Relaxed structures: AgIn3Sb3

Hydrostatic pressure was applied to AgIn3Sb3. The atoms and the lattice relaxed at each pressure.

AgIn3Sb3 (I4mm), unstable to distortion according to a learned potential, relaxed in BEEF-vdW (VASP):
{"group": "I4mm", "cell": {"a": 3.34, "c": 33.917}, "sites": [["Ag", "2a", 0, 0, 0.2836], ["In", "2a", 0, 0, 0.7247], ["In", "2a", 0, 0, 0.8443], ["In", "2a", 0, 0, 0.9982], ["Sb", "2a", 0, 0, 0.1518], ["Sb", "2a", 0, 0, 0.4205], ["Sb", "2a", 0, 0, 0.5769]]}

AgIn3Sb3 (I4mm), at 1.5 GPa, relaxed in PBEsol (VASP):
{"group": "I4mm", "cell": {"a": 3.229, "c": 32.149}, "sites": [["Ag", "2a", 0, 0, 0.2844], ["In", "2a", 0, 0, 0.7264], ["In", "2a", 0, 0, 0.8438], ["In", "2a", 0, 0, 0.9972], ["Sb", "2a", 0, 0, 0.1516], ["Sb", "2a", 0, 0, 0.421], ["Sb", "2a", 0, 0, 0.5756]]}

AgIn3Sb3 (I4mm), at 1.5 GPa, relaxed in BEEF-vdW (VASP):
{"group": "I4mm", "cell": {"a": 3.303, "c": 33.517}, "sites": [["Ag", "2a", 0, 0, 0.2838], ["In", "2a", 0, 0, 0.7246], ["In", "2a", 0, 0, 0.8446], ["In", "2a", 0, 0, 0.9982], ["Sb", "2a", 0, 0, 0.1516], ["Sb", "2a", 0, 0, 0.421], ["Sb", "2a", 0, 0, 0.5762]]}

AgIn3Sb3 (I4mm), at 3 GPa, relaxed in PBEsol (VASP):
{"group": "I4mm", "cell": {"a": 3.213, "c": 31.751}, "sites": [["Ag", "2a", 0, 0, 0.2847], ["In", "2a", 0, 0, 0.7263], ["In", "2a", 0, 0, 0.8444], ["In", "2a", 0, 0, 0.997], ["Sb", "2a", 0, 0, 0.1513], ["Sb", "2a", 0, 0, 0.4213], ["Sb", "2a", 0, 0, 0.5751]]}

AgIn3Sb3 (I4mm), at 3 GPa, relaxed in BEEF-vdW (VASP):
{"group": "I4mm", "cell": {"a": 3.277, "c": 33.071}, "sites": [["Ag", "2a", 0, 0, 0.2841], ["In", "2a", 0, 0, 0.7246], ["In", "2a", 0, 0, 0.8451], ["In", "2a", 0, 0, 0.9981], ["Sb", "2a", 0, 0, 0.1512], ["Sb", "2a", 0, 0, 0.4214], ["Sb", "2a", 0, 0, 0.5756]]}

AgIn3Sb3 (I4mm), at 6 GPa, relaxed in PBEsol (VASP):
{"group": "I4mm", "cell": {"a": 3.2, "c": 30.806}, "sites": [["Ag", "2a", 0, 0, 0.2854], ["In", "2a", 0, 0, 0.7263], ["In", "2a", 0, 0, 0.8454], ["In", "2a", 0, 0, 0.9967], ["Sb", "2a", 0, 0, 0.1505], ["Sb", "2a", 0, 0, 0.4218], ["Sb", "2a", 0, 0, 0.574]]}

AgIn3Sb3 (I4mm), at 6 GPa, relaxed in BEEF-vdW (VASP):
{"group": "I4mm", "cell": {"a": 3.279, "c": 31.392}, "sites": [["Ag", "2a", 0, 0, 0.2852], ["In", "2a", 0, 0, 0.7248], ["In", "2a", 0, 0, 0.8466], ["In", "2a", 0, 0, 0.9971], ["Sb", "2a", 0, 0, 0.1497], ["Sb", "2a", 0, 0, 0.4223], ["Sb", "2a", 0, 0, 0.5743]]}

AgIn3Sb3 (I4mm), at 6 GPa, relaxed in r2SCAN (VASP):
{"group": "I4mm", "cell": {"a": 3.158, "c": 32.693}, "sites": [["Ag", "2a", 0, 0, 0.285], ["In", "2a", 0, 0, 0.7263], ["In", "2a", 0, 0, 0.8445], ["In", "2a", 0, 0, 0.9971], ["Sb", "2a", 0, 0, 0.1525], ["Sb", "2a", 0, 0, 0.4211], ["Sb", "2a", 0, 0, 0.5735]]}
